Relaxed structures: PtNiGeSi

In PtNiGeSi, every Ni atom was replaced by Co, Ru, Pd or Ir. Each began in the structure of PtNiGeSi, and the atoms and the lattice relaxed within its symmetry.

PtCoGeSi (Pm), relaxed in PBEsol (GPAW):
{"group": "Pm", "cell": {"a": 5.36, "b": 3.426, "c": 5.993, "beta": 90.62}, "sites": [["Co", "1b", 0.5033, 0.5, 0.7014], ["Co", "1b", 0.9852, 0.5, 0.7983], ["Ge", "1a", 0.1858, 0, 0.607], ["Ge", "1b", 0.3216, 0.5, 0.0549], ["Pt", "1a", 0.5035, 0, 0.3186], ["Pt", "1a", 0.9913, 0, 0.1881], ["Si", "1a", 0.6921, 0, 0.8895], ["Si", "1b", 0.8171, 0.5, 0.4422]]}

PtPdGeSi (Pm), relaxed in PBEsol (GPAW):
{"group": "Pm", "cell": {"a": 5.678, "b": 3.571, "c": 6.077, "beta": 90.01}, "sites": [["Ge", "1a", 0.1828, 0, 0.4179], ["Ge", "1b", 0.3172, 0.5, 0.92], ["Pd", "1b", 0.5068, 0.5, 0.3061], ["Pd", "1b", 0.9868, 0.5, 0.1931], ["Pt", "1a", 0.5131, 0, 0.6867], ["Pt", "1a", 0.9936, 0, 0.8115], ["Si", "1a", 0.6827, 0, 0.081], ["Si", "1b", 0.817, 0.5, 0.5837]]}

PtRuGeSi (Pm), held on the lattice of PtNiGeSi, relaxed in PBEsol (GPAW):
{"group": "Pm", "cell": {"a": 5.485, "b": 3.475, "c": 5.882, "beta": 90.41}, "sites": [["Ge", "1a", 0.1819, 0, 0.5918], ["Ge", "1b", 0.3249, 0.5, 0.0686], ["Pt", "1a", 0.5141, 0, 0.3085], ["Pt", "1a", 0.9994, 0, 0.1941], ["Ru", "1b", 0.4933, 0.5, 0.6921], ["Ru", "1b", 0.9806, 0.5, 0.8075], ["Si", "1a", 0.6822, 0, 0.9074], ["Si", "1b", 0.8237, 0.5, 0.4299]]}
